SrPbS3 (Imma)

This crystal was modelled from SrSnS3 (Imma; itself made from SrSnO3 by substitution) by replacing Sn by Pb.

How was it computed?
VASP relaxed the cell in PBEsol, with PBE PAW potentials (S, Sr_sv, Pb_d), a 450 eV cutoff, Gaussian smearing of 0.1 eV. A copy was also relaxed with the machine-learned potential PET-OMAD-S and r2SCAN (VASP).

Computing times, on virtual CPUs of a shared server
Method | k-points | One run
PBEsol (VASP) | 6×6×6 | 3.6 min on 2 CPUs
r2SCAN (VASP) | 6×6×6 | 2.3 min on 8 CPUs
PET-OMAD-S | n/a | under 1 s on 1 CPU
One run is the wall time to compute the 10-atom cell from scratch, at fixed geometry with those k-points, plus any analysis of its bands, orbitals and charges, which differs between methods.

A machine-learned potential finds that this structure, once disturbed, distorts and gains at least 184 meV per atom. The density of states is a broadened average over interpolated bands, and can be 20% or more from the value at the Fermi level itself. The orbitals' densities at the program's own Fermi level add up to more than the PBEsol density of states. Two such values in three are over 10% too low, and some by half. The formation energy's elemental references include the S8 molecule.

What does the calculation predict?
Formation energy (eV/atom): PBEsol gives −0.785, PET-OMAD-S gives −0.792
Volume per atom (Å³): PBEsol gives 26.08, PET-OMAD-S gives 25.96, r2SCAN gives 26.72
Density of states at E_F (states/eV per atom): PBEsol gives 0.20, r2SCAN gives 0.15

It has no band gap in PBEsol, and the states at the Fermi level are mainly S p.

What is known of its stability?
At 0 K, PET-OMAD-S finds it unstable, with imaginary vibration at the zone centre (down to 92i cm⁻¹).

Where are the atoms?
data_SrPbS3
_symmetry_space_group_name_H-M 'Imma'
_symmetry_Int_Tables_number 74
_cell_length_a 7.056
_cell_length_b 10.4
_cell_length_c 7.108
_cell_angle_alpha 90
_cell_angle_beta 90
_cell_angle_gamma 90
loop_
_atom_site_label
_atom_site_fract_x
_atom_site_fract_y
_atom_site_fract_z
S1 0.25 0.0764 0.25
S2 0 0.25 0.6043
Sr1 0 0.25 0.0221
Pb1 0 0 0.5